Orthorhombic SrMgCr4O8 from first principles

The starting structure is that of BaCaGa4O8 (Imm2), with Ga replaced by Cr, Ba replaced by Sr, and Ca replaced by Mg.

VASP relaxed the atoms and the lattice in PBE+U, with PBE PAW potentials (O, Mg, Cr_pv, Sr_sv), a 520 eV cutoff, Gaussian smearing of 0.05 eV, U = 3.7 eV on Cr d and 5×5×5 k-points along the computed cell's own vectors. r2SCAN was run once at that geometry, with no U, from the same starting spins. Its potential for Cr has the 3p shell in the core. The spins are collinear and spin–orbit coupling is left out, so no moment has an orbital part. An atom's moment is the part within a sphere round it, so the atoms' moments needn't add up to the cell's. In a test, such moments on V to Ni lay typically 0.2 to 0.4 μB from measured ordered moments. In a test, a search of spin orders like the one below ended with antiparallel spins for three in four known antiferromagnets, and with parallel ones for seven in eight ferromagnets.

Computing times, on virtual CPUs of a shared server
Method | k-points | Work | Runs | Total CPU time
PBE+U (VASP) | 5×5×5 | 1 cell of 14 atoms, relaxed | 16 | 5.7 h
r2SCAN (VASP) | 5×5×5 | 1 cell of 14 atoms, fixed geometry | 1 | 40 min
A total includes any relaxation, mostly from another method's geometry, and further runs for band edges, spin states, other properties or references, whose cells and meshes can differ.

A machine-learned potential finds that the relaxed structure, once disturbed, distorts and gains about 100 meV per atom or more. The PBE+U formation energy is against the pure elements, each relaxed by the same method but with no U on Cr. It includes the fitted corrections of Wang et al. (2021) that the Materials Project uses: −0.687 eV for each O and −1.999 eV for each Cr. In a test on known compounds, such values lay typically 0.05 eV per atom from measured enthalpies, and over 0.18 in one case of ten. It doesn't show whether the crystal is stable against other compounds.

The crystal is orthorhombic, Imm2 (No. 44), with a = 7.636 Å, b = 9.314 Å, c = 5.477 Å. These and the sites are of the conventional cell, and the computed one has 14 atoms.

Element | Site | Position | Spin moment in PBE+U (μB) | Spin moment in r2SCAN (μB)
O | 8e | 0.3103, 0.1458, 0.1061 | −0.03 | 0.00
O | 4c | 0.1964, 0, 0.5672 | −0.07 | −0.05
O | 4d | 0, 0.2737, 0.0785 | −0.07 | −0.05
Mg | 2b | 1/2, 0, 0.0242 | 0.01 | 0.01
Cr | 8e | 0.2769, 0.1789, 0.4516 | 2.97 | 2.90
Sr | 2a | 0, 0, 0.9735 | 0.01 | 0.01

Property | Method and value
Net spin moment of the 14-atom cell | PBE+U gives 12.00 μB, r2SCAN gives 12.01 μB
Formation energy | PBE+U gives −2.171 eV/atom
Volume | PBE+U gives 13.91 Å³ per atom

In PBE+U the state given has parallel spins, and a gap at the computed k-points. Its spins started with sizes of 4 μB on Cr. The crystal was first relaxed from a start with parallel spins, and two other patterns of signs were then tried at that geometry. The first state is the one given. The nearest other had antiparallel spins that cancel, and lay 23 meV per atom of Cr above it. An order that wasn't tried may lie lower. The relaxation kept the symmetry of the atoms and their starting spins. Any distortions of under 0.02 Å were then averaged out.